Tetragonal Zr2AuAs4 from first principles

Zr2AuAs4 was modelled from Zr2CuAs4 (P-4m2) by replacing Cu by Au.

Method
Structure relaxed by r2SCAN in our DFT code. Relaxed separately: the hybrid HSE06 (our DFT code), PBEsol (our DFT code) and the machine-learned potential PET-OMat-S.

Computing times, on virtual CPUs of a shared AMD EPYC server
Method | k-points | One run
r2SCAN (our DFT code) | 10×10×4 | 71 s on 1 CPU
r2SCAN (VASP) | 10×10×4 | not given
PBEsol (our DFT code) | 10×10×4 | 47 s on 1 CPU
r2SCAN (our DFT code, second run) | 10×10×4 | 40 s on 1 CPU
OFR2 (VASP) | 10×10×4 | not given
HSE06 (our DFT code) | 8×8×3 | 54 s on 4 CPUs
HSE12s+SOC (our DFT code) | 8×8×3 | 3 min on 12 CPUs
PET-OMat-S | n/a | under 1 s on 1 CPU
One run is the wall time to compute the 7-atom cell from scratch, at fixed geometry with those k-points, plus any analysis of its bands, orbitals and charges, which differs between methods.

HSE06 tends to make a metal's bands too wide and its moments too large, so a GGA is often nearer to measurement. The density of states is a broadened average over interpolated bands, and can be 20% or more from the value at the Fermi level itself.

Properties
Property | Method and value
Formation energy (eV/atom) | r2SCAN gives −0.777, HSE06 gives −0.800, PBEsol gives −0.732, PET-OMat-S gives −0.665
Volume per atom (Å³) | r2SCAN gives 19.61, HSE06 gives 19.39, PBEsol gives 19.04, PET-OMat-S gives 19.92
Bulk modulus (GPa) | HSE06 gives 117, PBEsol gives 121, PET-OMat-S gives 107
Density of states at E_F (states/eV per atom) | r2SCAN gives 0.21, HSE06 gives 0.17, PBEsol gives 0.25
Shear modulus (GPa) | PBEsol gives 53, PET-OMat-S gives 42
Debye temperature from elasticity (K) | PBEsol gives 313, PET-OMat-S gives 282
Highest phonon at Γ (cm⁻¹) | r2SCAN gives 221, HSE06 gives 230, PBEsol gives 231, PET-OMat-S gives 219

It has no band gap in r2SCAN, and the states at the Fermi level are mainly As p and Zr d. It has none in HSE06 or HSE12s+SOC either.

Stability
At 0 K, r2SCAN finds no imaginary vibration at the zone centre.

Structure
The crystal is tetragonal, P-4m2 (No. 115), with a = 3.770 Å, c = 9.662 Å. Its sites are Au 1a (0, 0, 0); As 1c (1/2, 1/2, 1/2), 1d (0, 0, 1/2), 2g (1/2, 0, 0.183); Zr 2g (0, 1/2, 0.278).